Relaxed structures: InGa4P5

One point defect at a time was put into InGa4P5: P vacancy (site 5 of 5); Ga vacancy (site 2 of 4). The perfect cell has 30 atoms. Its lattice was held, and the atoms relaxed.

A neutral P vacancy (site 5 of 5) in InGa4P5 (R3m), 30-atom cell, relaxed in PBEsol:
29
Lattice="5.8568 -3.3815 0 -5.8568 -3.3815 0 1.9523 -1.1272 -16.001" pbc="T T T"
Ga -0.134 -4.547 -15.885
Ga 3.871 -4.374 -15.885
P 1.935 -5.595 -15.236
P -0.044 -2.26 -15.236
In 4.078 -2.354 -13.587
In 2.038 -5.697 -12.679
In 0.096 -2.298 -12.679
P -1.862 -3.648 -11.965
P 2.228 -3.327 -11.965
P 5.778 -3.336 -11.906
Ga -1.917 -3.466 -9.582
Ga 2.043 -3.37 -9.582
Ga 5.844 -3.374 -9.542
P 3.934 -4.564 -8.762
P 0.063 -4.506 -8.762
P 1.957 -1.13 -8.755
Ga 0.017 -4.499 -6.379
Ga 3.905 -4.529 -6.379
Ga 1.94 -1.12 -6.366
P 3.903 -2.253 -5.604
P 1.953 -5.625 -5.547
P -0.008 -2.26 -5.547
Ga 1.948 -5.581 -3.156
Ga -0.05 -2.278 -3.156
Ga 3.833 -2.213 -3.224
P 5.826 -3.363 -2.472
P -2.022 -3.387 -2.314
P 1.922 -3.318 -2.314
Ga 5.494 -3.172 -0.19

A neutral Ga vacancy (site 2 of 4) in InGa4P5 (R3m), 30-atom cell, spin-polarized, relaxed in PBEsol:
29
Lattice="5.8568 -3.3815 0 -5.8568 -3.3815 0 1.9523 -1.1272 -16.001" pbc="T T T"
P -1.946 -5.635 -15.408
P 1.954 -5.642 -15.408
P -0.001 -2.254 -15.402
In -1.949 -5.634 -12.871
In 1.953 -5.639 -12.871
In -0.002 -2.253 -12.861
P 0 -6.759 -11.806
P -1.955 -3.384 -11.806
P 1.957 -3.384 -11.811
Ga -0.001 -6.76 -9.44
Ga -1.955 -3.382 -9.44
Ga 1.952 -3.382 -9.444
P 0 -4.497 -8.672
P 3.912 -4.513 -8.673
P 1.942 -1.132 -8.672
Ga -0.003 -4.459 -6.276
Ga 3.943 -4.531 -6.278
Ga 1.908 -1.15 -6.276
P 1.95 -5.634 -5.582
P 3.902 -2.253 -5.582
P -0.004 -2.252 -5.395
Ga 1.953 -5.636 -3.213
Ga 3.905 -2.254 -3.213
P 5.858 -3.51 -2.571
P -1.84 -3.318 -2.571
P 1.845 -3.32 -2.566
Ga -1.935 -3.373 -0.224
Ga 1.94 -3.375 -0.22
Ga 5.858 -3.401 -0.224
